Tetragonal Mg2Zn3O5 from first principles

The starting structure is that of ZnO (F-43m), with 2/5 of the Zn replaced by Mg in one ordered arrangement.

How was it computed?
VASP relaxed the cell in PBEsol, with PBE PAW potentials (O, Mg, Zn), a 520 eV cutoff, Gaussian smearing of 0.02 eV. A copy was also relaxed with the machine-learned potential SevenNet-l3i5.

Computing times, on virtual CPUs of a shared server
Method | k-points | One run
PBEsol (VASP) | 8×8×8 | 2.3 min on 2 CPUs
r2SCAN (VASP) | 8×8×8 | 6.4 min on 4 CPUs
SevenNet-l3i5 | n/a | under 1 s on 1 CPU
One run is the wall time to compute the 10-atom cell from scratch, at fixed geometry with those k-points, plus any analysis of its bands, orbitals and charges, which differs between methods.

Where are the atoms?
The crystal is tetragonal (I-4m2). Its primitive cell in POSCAR format:
Mg2Zn3O5
1.0
0 -3.2369 0
-3.2369 0 0
1.6184 -1.6184 -11.3249
O Mg Zn
5 2 3
Direct
0.1503 0.3497 0.6993
0.55 0.95 0.9001
0.95 0.55 0.0999
0.3497 0.1503 0.3007
0.75 0.75 0.5
0.6996 0.3004 0.6008
0.3004 0.6996 0.3992
0.1001 0.8999 0.7999
0.5 0.5 0
0.8999 0.1001 0.2001

Mg has 4 O at 1.97 to 1.98 Å; Zn has 4 O at 1.97 to 1.98 Å.

What does the calculation predict?
Property | PBEsol | SevenNet-l3i5
Formation energy (eV/atom) | −1.963 | −1.902
Bulk modulus (GPa) | 135 | 125
Shear modulus (GPa) | 42 | 42

What is known of its stability?
At 0 K, PBEsol finds no imaginary vibration at the zone centre.